Computed properties of KLaZr2O6 (P4/mmm)

This crystal was built from KScZr2O6 (P4/mmm; itself made from BaTaO3 by substitution) by replacing Sc by La.

Structure relaxed by PBEsol in the program VASP. Also run on that structure: r2SCAN (VASP). Relaxed separately: the machine-learned potential MACE-MPA-0.

Computing times, on virtual CPUs of a shared server
Method | k-points | One run
PBEsol (VASP) | 8×8×4 | 2.3 min on 2 CPUs
r2SCAN (VASP) | 8×8×4 | 8 min on 2 CPUs
MACE-MPA-0 | n/a | under 1 s on 1 CPU
One run is the wall time to compute the 10-atom cell from scratch, at fixed geometry with those k-points, plus any analysis of its bands, orbitals and charges, which differs between methods.

A machine-learned potential finds that this structure, once disturbed, distorts and gains at least 34 meV per atom.

The crystal is tetragonal (P4/mmm). Its primitive cell in JSON:
{"lattice_angstrom": [[4.0935, 0.0, 0.0], [0.0, 4.0935, 0.0], [0.0, 0.0, 8.3057]], "species": ["O", "O", "O", "O", "O", "O", "K", "La", "Zr", "Zr"], "fractional": [[0.5, 0.5, 0.0], [0.0, 0.5, 0.2142], [0.5, 0.0, 0.2142], [0.5, 0.5, 0.5], [0.0, 0.5, 0.7858], [0.5, 0.0, 0.7858], [0.0, 0.0, 0.5], [0.0, 0.0, 0.0], [0.5, 0.5, 0.2516], [0.5, 0.5, 0.7484]]}

Property | Method and value
Band gap (eV) | PBEsol gives 3.00, r2SCAN gives 3.59
Formation energy (eV/atom) | PBEsol gives −3.301, MACE-MPA-0 gives −3.296
Volume per atom (Å³) | PBEsol gives 13.92, MACE-MPA-0 gives 14.55
Bulk modulus (GPa) | MACE-MPA-0 gives 164
Harmonic-mean electron mass (m_e) | PBEsol gives 0.558

In PBEsol the gap is indirect; the valence edge is mainly O p; the conduction edge is mainly Zr d.

At 0 K, MACE-MPA-0 finds it unstable, with imaginary vibration at the zone centre (down to 96i cm⁻¹).